Relaxed structures: La6CN2O3

The amount of F in La6CN2O3 was varied, by putting it in place of one O atom (site 1 of 2) in cells of 36 and 24 atoms. In each cell the atoms and the lattice relaxed.

La6CN2O3 (C2/m), relaxed in PBEsol:
{"group": "C2/m", "cell": {"a": 16.032, "b": 3.698, "c": 7.349, "beta": 102.98}, "sites": [["C", "2a", 0, 0, 0], ["La", "4i", 0.0009, 0.5, 0.2506], ["La", "4i", 0.1666, 0, 0.0856], ["La", "4i", 0.1679, 0, 0.5804], ["N", "4i", 0.1701, 0.5, 0.3381], ["O", "2c", 0, 0, 0.5], ["O", "4i", 0.1655, 0.5, 0.83]]}

La6CN2O3 (C2/m), relaxed in r2SCAN+D3(BJ)-ATM:
{"group": "C2/m", "cell": {"a": 16.151, "b": 3.725, "c": 7.409, "beta": 103.04}, "sites": [["C", "2a", 0, 0, 0], ["La", "4i", 0.0009, 0.5, 0.2496], ["La", "4i", 0.1661, 0, 0.0856], ["La", "4i", 0.1681, 0, 0.5801], ["N", "4i", 0.1703, 0.5, 0.3386], ["O", "2c", 0, 0, 0.5], ["O", "4i", 0.1657, 0.5, 0.8297]]}

La6CN2O3 (C2/m), relaxed in HISS:
{"group": "C2/m", "cell": {"a": 16.14, "b": 3.719, "c": 7.409, "beta": 103.16}, "sites": [["C", "2a", 0, 0, 0], ["La", "4i", 0.001, 0.5, 0.2483], ["La", "4i", 0.1656, 0, 0.0859], ["La", "4i", 0.1683, 0, 0.5795], ["N", "4i", 0.1704, 0.5, 0.339], ["O", "2c", 0, 0, 0.5], ["O", "4i", 0.1658, 0.5, 0.8291]]}

La6CN2O3 (C2/m), relaxed in HSE06:
{"group": "C2/m", "cell": {"a": 16.148, "b": 3.72, "c": 7.411, "beta": 103.16}, "sites": [["C", "2a", 0, 0, 0], ["La", "4i", 0.001, 0.5, 0.2487], ["La", "4i", 0.1658, 0, 0.086], ["La", "4i", 0.1683, 0, 0.5796], ["N", "4i", 0.1703, 0.5, 0.3388], ["O", "2c", 0, 0, 0.5], ["O", "4i", 0.1657, 0.5, 0.8293]]}

F substituting for O (site 1 of 2) in La6CN2O3 (C2/m), 11.1% F, relaxed in r2SCAN:
{"group": "P-1", "cell": {"a": 8.312, "b": 9.858, "c": 9.86, "alpha": 110.74, "beta": 95.06, "gamma": 114.93}, "sites": [["C", "1g", 0, 0.5, 0.5], ["C", "2i", 0.0007, 0.1655, 0.1653], ["F", "1d", 0.5, 0, 0], ["La", "2i", 0.084, 0.3606, 0.0284], ["La", "2i", 0.0849, 0.6955, 0.3625], ["La", "2i", 0.0864, 0.0282, 0.6955], ["La", "2i", 0.2423, 0.744, 0.7417], ["La", "2i", 0.2439, 0.0871, 0.0845], ["La", "2i", 0.2514, 0.4184, 0.4157], ["La", "2i", 0.4181, 0.7995, 0.1459], ["La", "2i", 0.4189, 0.4728, 0.8083], ["La", "2i", 0.4193, 0.138, 0.4732], ["N", "2i", 0.3386, 0.9502, 0.61], ["N", "2i", 0.3392, 0.2825, 0.9422], ["N", "2i", 0.3395, 0.6181, 0.2748], ["O", "2i", 0.1703, 0.2246, 0.5555], ["O", "2i", 0.171, 0.5586, 0.8891], ["O", "2i", 0.171, 0.8913, 0.2221], ["O", "2i", 0.4998, 0.6672, 0.6675]]}

F substituting for O (site 1 of 2) in La6CN2O3 (C2/m), 11.1% F, relaxed in PBEsol:
{"group": "P-1", "cell": {"a": 8.223, "b": 9.758, "c": 9.76, "alpha": 110.69, "beta": 95.14, "gamma": 114.89}, "sites": [["C", "1g", 0, 0.5, 0.5], ["C", "2i", 0.0006, 0.1654, 0.1654], ["F", "1d", 0.5, 0, 0], ["La", "2i", 0.084, 0.3612, 0.0278], ["La", "2i", 0.0847, 0.6958, 0.3619], ["La", "2i", 0.0859, 0.0286, 0.6948], ["La", "2i", 0.2438, 0.7448, 0.7424], ["La", "2i", 0.2453, 0.0872, 0.0846], ["La", "2i", 0.2524, 0.4188, 0.4161], ["La", "2i", 0.4179, 0.8, 0.1453], ["La", "2i", 0.4185, 0.4728, 0.8078], ["La", "2i", 0.4189, 0.1382, 0.4729], ["N", "2i", 0.3381, 0.9498, 0.6102], ["N", "2i", 0.3386, 0.282, 0.9422], ["N", "2i", 0.339, 0.6177, 0.2748], ["O", "2i", 0.1702, 0.2248, 0.5553], ["O", "2i", 0.1708, 0.5588, 0.8889], ["O", "2i", 0.1708, 0.8913, 0.2217], ["O", "2i", 0.5, 0.6673, 0.6676]]}

F substituting for O (site 1 of 2) in La6CN2O3 (C2/m), 11.1% F, relaxed in r2SCAN+D3(BJ)-ATM:
{"group": "P-1", "cell": {"a": 8.287, "b": 9.83, "c": 9.833, "alpha": 110.72, "beta": 95.09, "gamma": 114.91}, "sites": [["C", "1g", 0, 0.5, 0.5], ["C", "2i", 0.0006, 0.1655, 0.1653], ["F", "1d", 0.5, 0, 0], ["La", "2i", 0.0839, 0.3606, 0.0282], ["La", "2i", 0.0848, 0.6955, 0.3624], ["La", "2i", 0.0863, 0.0282, 0.6954], ["La", "2i", 0.2426, 0.7442, 0.7419], ["La", "2i", 0.2442, 0.0871, 0.0845], ["La", "2i", 0.2516, 0.4185, 0.4157], ["La", "2i", 0.418, 0.7997, 0.1456], ["La", "2i", 0.4188, 0.4729, 0.8082], ["La", "2i", 0.4192, 0.138, 0.4731], ["N", "2i", 0.3385, 0.9501, 0.61], ["N", "2i", 0.3391, 0.2824, 0.9422], ["N", "2i", 0.3393, 0.618, 0.2748], ["O", "2i", 0.1704, 0.2246, 0.5554], ["O", "2i", 0.1709, 0.5586, 0.8891], ["O", "2i", 0.171, 0.8914, 0.222], ["O", "2i", 0.4998, 0.6672, 0.6675]]}

F substituting for O (site 1 of 2) in La6CN2O3 (C2/m), 11.1% F, relaxed in HSE06:
{"group": "P-1", "cell": {"a": 8.29, "b": 9.822, "c": 9.831, "alpha": 64.66, "beta": 85.09, "gamma": 65.08}, "sites": [["C", "1f", 0.5, 0, 0.5], ["C", "2i", 0.1647, 0.3347, 0.1654], ["F", "1e", 0.5, 0.5, 0], ["La", "2i", 0.0539, 0.027, 0.8085], ["La", "2i", 0.0587, 0.528, 0.3042], ["La", "2i", 0.1558, 0.5871, 0.9158], ["La", "2i", 0.1676, 0.0816, 0.4154], ["La", "2i", 0.2764, 0.1395, 0.0288], ["La", "2i", 0.2818, 0.638, 0.5267], ["La", "2i", 0.3806, 0.7012, 0.1466], ["La", "2i", 0.3898, 0.1952, 0.6371], ["La", "2i", 0.4976, 0.2434, 0.2591], ["N", "2i", 0.0569, 0.7825, 0.0579], ["N", "2i", 0.2783, 0.882, 0.275], ["N", "2i", 0.3884, 0.4505, 0.3899], ["O", "2i", 0.0538, 0.2756, 0.5557], ["O", "2i", 0.1677, 0.8324, 0.6681], ["O", "2i", 0.2804, 0.3917, 0.7781], ["O", "2i", 0.3873, 0.9407, 0.8896]]}

F substituting for O (site 1 of 2) in La6CN2O3 (C2/m), 16.7% F, relaxed in r2SCAN:
{"group": "P-1", "cell": {"a": 7.476, "b": 8.313, "c": 8.324, "alpha": 95.58, "beta": 102.99, "gamma": 116.64}, "sites": [["C", "2i", 0.2484, 0.9971, 0.9994], ["F", "1e", 0.5, 0.5, 0], ["La", "2i", 0.1164, 0.244, 0.003], ["La", "2i", 0.123, 0.5807, 0.3352], ["La", "2i", 0.1257, 0.9161, 0.6668], ["La", "2i", 0.3709, 0.4171, 0.6546], ["La", "2i", 0.371, 0.7558, 0.9972], ["La", "2i", 0.3773, 0.0861, 0.3332], ["N", "2i", 0.2465, 0.6611, 0.6602], ["N", "2i", 0.2562, 0.3395, 0.3436], ["O", "1c", 0, 0.5, 0], ["O", "2i", 0.0035, 0.1714, 0.6701], ["O", "2i", 0.4976, 0.8293, 0.3305]]}

F substituting for O (site 1 of 2) in La6CN2O3 (C2/m), 16.7% F, relaxed in PBEsol:
{"group": "P-1", "cell": {"a": 7.405, "b": 8.224, "c": 8.236, "alpha": 95.5, "beta": 103.0, "gamma": 116.68}, "sites": [["C", "2i", 0.2484, 0.997, 0.9994], ["F", "1e", 0.5, 0.5, 0], ["La", "2i", 0.1175, 0.2453, 0.003], ["La", "2i", 0.1233, 0.5811, 0.3348], ["La", "2i", 0.1254, 0.9162, 0.6658], ["La", "2i", 0.3708, 0.7545, 0.9972], ["La", "2i", 0.3713, 0.417, 0.6557], ["La", "2i", 0.3772, 0.0856, 0.3342], ["N", "2i", 0.247, 0.6616, 0.6608], ["N", "2i", 0.2559, 0.339, 0.343], ["O", "1c", 0, 0.5, 0], ["O", "2i", 0.0036, 0.1712, 0.6705], ["O", "2i", 0.4976, 0.8295, 0.3301]]}

F substituting for O (site 1 of 2) in La6CN2O3 (C2/m), 16.7% F, relaxed in r2SCAN+D3(BJ)-ATM:
{"group": "P-1", "cell": {"a": 7.457, "b": 8.289, "c": 8.3, "alpha": 95.55, "beta": 102.99, "gamma": 116.65}, "sites": [["C", "2i", 0.2484, 0.9971, 0.9994], ["F", "1e", 0.5, 0.5, 0], ["La", "2i", 0.1168, 0.2443, 0.0031], ["La", "2i", 0.1231, 0.5808, 0.335], ["La", "2i", 0.1256, 0.9162, 0.6667], ["La", "2i", 0.371, 0.4171, 0.655], ["La", "2i", 0.371, 0.7554, 0.9972], ["La", "2i", 0.3772, 0.0859, 0.3333], ["N", "2i", 0.2466, 0.6612, 0.6603], ["N", "2i", 0.2561, 0.3393, 0.3434], ["O", "1c", 0, 0.5, 0], ["O", "2i", 0.0035, 0.1713, 0.6702], ["O", "2i", 0.4976, 0.8293, 0.3304]]}

F substituting for O (site 1 of 2) in La6CN2O3 (C2/m), 16.7% F, relaxed in HISS:
{"group": "P-1", "cell": {"a": 7.444, "b": 8.29, "c": 8.299, "alpha": 95.74, "beta": 102.97, "gamma": 116.58}, "sites": [["C", "2i", 0.2488, 0.9977, 0.9993], ["F", "1e", 0.5, 0.5, 0], ["La", "2i", 0.1154, 0.2426, 0.0035], ["La", "2i", 0.1226, 0.5801, 0.3353], ["La", "2i", 0.1259, 0.9162, 0.6678], ["La", "2i", 0.3705, 0.4172, 0.6535], ["La", "2i", 0.3713, 0.7572, 0.9968], ["La", "2i", 0.3772, 0.0863, 0.3322], ["N", "2i", 0.2463, 0.6605, 0.66], ["N", "2i", 0.2566, 0.3399, 0.3435], ["O", "1c", 0, 0.5, 0], ["O", "2i", 0.0043, 0.1725, 0.6702], ["O", "2i", 0.4972, 0.8281, 0.3303]]}

F substituting for O (site 1 of 2) in La6CN2O3 (C2/m), 16.7% F, relaxed in HSE06:
{"group": "P-1", "cell": {"a": 7.447, "b": 8.294, "c": 8.303, "alpha": 95.74, "beta": 102.97, "gamma": 116.58}, "sites": [["C", "2i", 0.2488, 0.9975, 0.9993], ["F", "1e", 0.5, 0.5, 0], ["La", "2i", 0.1154, 0.2428, 0.0034], ["La", "2i", 0.1227, 0.5803, 0.3354], ["La", "2i", 0.1258, 0.9161, 0.6674], ["La", "2i", 0.3704, 0.4171, 0.6534], ["La", "2i", 0.3711, 0.757, 0.9969], ["La", "2i", 0.3773, 0.0863, 0.3327], ["N", "2i", 0.2465, 0.6607, 0.6601], ["N", "2i", 0.2565, 0.3398, 0.3435], ["O", "1c", 0, 0.5, 0], ["O", "2i", 0.0044, 0.1725, 0.6704], ["O", "2i", 0.4973, 0.8283, 0.3301]]}
